Ti8VMo (P4/m)

This crystal was modelled from Ti4Mo (I4/m) by making a 1 + 1 superlattice of Mo and V (001) planes.

The geometry is from r2SCAN (VASP, 500 eV cutoff) under symmetry constraints. Values from PBEsol (VASP) and the machine-learned potential PET-MAD-S 1.6 follow a separate relaxation.

Computing times, on virtual CPUs of a shared Intel Xeon server
Method | k-points | One run
r2SCAN (VASP) | 10×4×4 | not given
r2SCAN (GPAW) | 10×4×4 | 26 min on 8 CPUs
PBEsol (VASP) | 10×4×4 | not given
MGGAC (VASP) | 10×4×4 | not given
revTPSS (VASP) | 10×4×4 | not given
PET-MAD-S 1.6 | n/a | under 1 s on 1 CPU
One run is the wall time to compute the 10-atom cell from scratch, at fixed geometry with those k-points, plus any analysis of its bands, orbitals and charges, which differs between methods.

The density of states is a broadened average over interpolated bands, and can be 20% or more from the value at the Fermi level itself.

Tetragonal, P4/m (No. 83), with a = 7.207 Å, c = 3.211 Å
Ti 4j (0.219, 0.408, 0), 4k (0.277, 0.091, 1/2)
V 1a (0, 0, 0)
Mo 1d (1/2, 1/2, 1/2)

Method | Formation energy (eV/atom) | Volume per atom (Å³) | Density of states within 0.4 eV of E_F (states/eV per atom)
r2SCAN | 0.037 | 16.68 | 1.66
PBEsol | 0.017 | 16.00 | 1.71
PET-MAD-S 1.6 | 0.018 | 16.84 | n/a

It has no band gap in r2SCAN, and the states at the Fermi level are mainly Ti d.

At 0 K, PET-MAD-S 1.6 finds it unstable, with imaginary vibration at the zone centre (down to 29i cm⁻¹). In r2SCAN it is unstable against its elements.